LiAg3Br4 (Pm-3m)

This crystal was derived from AgBr (Fm-3m) by replacing 25% of the Ag by Li in an ordered pattern.

How was it computed?
VASP relaxed the cell in PBEsol, with PBE PAW potentials (Li_sv, Br, Ag), a 520 eV cutoff, Gaussian smearing of 0.02 eV. That geometry also served for the hybrid HSE06@PBE (GPAW).

Computing times, on virtual CPUs of a shared server
Method | k-points | One run
PBEsol (VASP) | 4×4×4 | not given
r2SCAN+D3(BJ) (VASP) | 4×4×4 | not given
HSE06@PBE (GPAW) | 3×3×3 | 68 s on 2 CPUs
One run is the wall time to compute the 8-atom cell from scratch, at fixed geometry with those k-points, plus any analysis of its bands, orbitals and charges, which differs between methods.

The HSE06@PBE k-mesh misses a band edge, which was reached by a step of 0.52 eV along the PBEsol bands. The thermal expansion is from quasi-harmonic theory to first order, for the perfect crystal. Against 85 measured crystals, PBEsol's mean coefficient was typically 8% off in insulators and 12% in metals, mostly too low, and one time in ten a quarter off or more. The phonons were computed in supercells, with k-meshes of their own. The learned potential's expansion is only a rough guide: typically 10% off PBEsol's, and at times a third or more. The heat capacity is that of harmonic phonons and any free electrons at the static lattice, with the work of expansion. Against 97 measured crystals, PBEsol's heat capacity was typically 1.5% off, and one time in ten 5% or more.

What does the calculation predict?
Band gap (eV): PBEsol gives 0.61, HSE06@PBE gives 2.07
Volume per atom (Å³): PBEsol gives 22.48
Mean linear thermal expansion coefficient at 300 K (10⁻⁶/K): PBEsol gives 31.3
Heat capacity at constant pressure at 300 K (J/(K·mol of atoms)): PBEsol gives 26.2

In PBEsol the gap is indirect; the valence edge is mainly Ag d and Br p; the conduction edge is mainly Ag s and Br s.

What is known of its stability?
At 0 K, PBEsol finds no imaginary vibration at the zone centre. Its PBEsol energy of mixing from AgBr and LiBr in the Fm-3m structure is +8 meV/atom.

Where are the atoms?
The crystal is cubic (Pm-3m). Its primitive cell in extended XYZ format, in Å:
8
Lattice="0 -5.6444 0 5.6444 0 0 0 0 5.6444" pbc="T T T"
Br 2.822 -2.822 2.822
Br 0 -2.822 0
Br 2.822 0 0
Br 0 0 2.822
Li 0 0 0
Ag 2.822 0 2.822
Ag 0 -2.822 2.822
Ag 2.822 -2.822 0